Crystal record: PbZnSeTe (P4/mmm)

This crystal was derived from PbCdSeTe (P4/mmm; itself made from PbCdTe2 by substitution) by replacing Cd by Zn.

The geometry is from PBEsol (VASP, 450 eV cutoff) under symmetry constraints. Values from the machine-learned potential PET-OMat-S follow a separate relaxation.

Computing times, on virtual CPUs of a shared server
Method | k-points | One run
PBEsol (VASP) | 9×9×7 | 48 s on 1 CPU
r2SCAN (VASP) | 9×9×7 | 5.4 min on 1 CPU
PET-OMat-S | n/a | 1 s on 1 CPU
One run is the wall time to compute the 4-atom cell from scratch, at fixed geometry with those k-points, plus any analysis of its bands, orbitals and charges, which differs between methods.

A machine-learned potential finds that this structure, once disturbed, distorts and gains at least 214 meV per atom. The density of states is a broadened average over interpolated bands, and can be 20% or more from the value at the Fermi level itself. The Fermi velocity is from interpolated bands, which at times puts it 10 to 20% too low.

Property | Method and value
Formation energy (eV/atom) | PBEsol gives −0.170, PET-OMat-S gives −0.208
Volume per atom (Å³) | PBEsol gives 26.54, PET-OMat-S gives 28.42
Bulk modulus (GPa) | PET-OMat-S gives 42
Density of states at E_F (states/eV per atom) | PBEsol gives 0.21
Mean Fermi velocity (10⁵ m/s) | PBEsol gives 6.8

It has no band gap in PBEsol.

At 0 K, PET-OMat-S finds it unstable, with imaginary vibration at the zone centre (down to 118i cm⁻¹).

data_PbZnSeTe
_symmetry_space_group_name_H-M 'P4/mmm'
_symmetry_Int_Tables_number 123
_cell_length_a 4.297
_cell_length_b 4.297
_cell_length_c 5.748
_cell_angle_alpha 90
_cell_angle_beta 90
_cell_angle_gamma 90
loop_
_atom_site_label
_atom_site_fract_x
_atom_site_fract_y
_atom_site_fract_z
Se1 0.5 0.5 0
Zn1 0 0 0
Te1 0 0 0.5
Pb1 0.5 0.5 0.5